Relaxed structures: LiCaAlF6

Films of LiCaAlF6 with (11-20) faces were cut to different thicknesses. Each has the bulk's composition, and bare surfaces. The in-plane lattice was held at the bulk's, and all atoms relaxed.

The (11-20) surface of LiCaAlF6 (P312), 5.0 Å film, relaxed in PBEsol (VASP):
18
Lattice="4.8259 0 0 0 8.6544 0 0 0 17.5058" pbc="T T F"
F 1.159 2.857 6.493
F 1.437 5.975 6.777
F 1.436 8.475 6.852
Li 2.066 1.515 7.185
Ca 0.135 4.334 7.537
Al 2.264 7.213 7.708
F 3.488 5.977 8.142
F 3.485 8.456 8.118
F 3.408 2.797 8.26
F 1.418 7.124 9.246
F 1.338 1.65 9.364
F 1.341 4.129 9.388
Al 2.562 2.886 9.797
Ca 4.691 0.006 9.968
Li 2.76 5.842 10.321
F 3.389 1.648 10.729
F 3.39 4.147 10.654
F 3.667 7.184 11.013

The (11-20) surface of LiCaAlF6 (P312), 7.5 Å film, relaxed in PBEsol (VASP):
27
Lattice="4.8259 0 0 0 8.6544 0 0 0 20.0041" pbc="T T F"
F 1.236 2.888 6.507
F 1.311 6.021 6.728
F 1.646 8.531 6.672
Li 2.123 1.571 7.288
Ca 0.089 4.289 7.516
Al 2.264 7.22 7.601
F 3.388 5.904 8.059
F 3.509 8.366 8.214
F 3.411 2.831 8.477
F 1.339 7.122 9.104
F 1.378 1.62 9.195
F 1.361 4.221 9.363
Ca 0 0.069 10.002
Al 2.413 2.868 10.002
Li 2.413 5.714 10.002
F 3.465 4.221 10.641
F 3.447 1.62 10.809
F 3.486 7.122 10.9
F 1.415 2.831 11.527
F 1.317 8.366 11.79
F 1.438 5.904 11.945
Al 2.562 7.22 12.403
Ca 4.737 4.289 12.488
Li 2.703 1.571 12.716
F 3.515 6.021 13.276
F 3.18 8.531 13.332
F 3.59 2.888 13.498

The (11-20) surface of LiCaAlF6 (P312), 10.0 Å film, relaxed in PBEsol (VASP):
36
Lattice="4.8259 0 0 0 8.6544 0 0 0 22.5025" pbc="T T F"
F 1.189 2.886 6.464
F 1.712 8.523 6.637
F 1.317 6.03 6.746
Li 2.081 1.578 7.249
Ca 0.077 4.302 7.488
Al 2.278 7.228 7.617
F 3.395 5.91 8.077
F 3.517 8.362 8.261
F 3.369 2.851 8.415
F 1.344 7.148 9.113
F 1.338 1.606 9.164
F 1.342 4.232 9.34
Al 2.389 2.87 9.933
Ca 4.8 0.019 10.063
Li 2.421 5.748 10.057
F 3.44 4.188 10.647
F 3.415 1.618 10.748
F 3.456 7.117 11.043
F 1.37 2.79 11.46
F 1.411 5.946 11.754
F 1.386 8.516 11.856
Li 2.405 1.421 12.446
Ca 0.026 4.346 12.439
Al 2.437 7.197 12.569
F 3.484 8.56 13.162
F 3.488 5.933 13.338
F 3.482 2.821 13.39
F 1.457 7.178 14.088
F 1.309 4.034 14.242
F 1.431 1.583 14.425
Al 2.548 2.9 14.886
Ca 4.749 8.629 15.015
Li 2.745 5.905 15.254
F 3.509 1.703 15.756
F 3.114 4.196 15.865
F 3.637 7.213 16.039
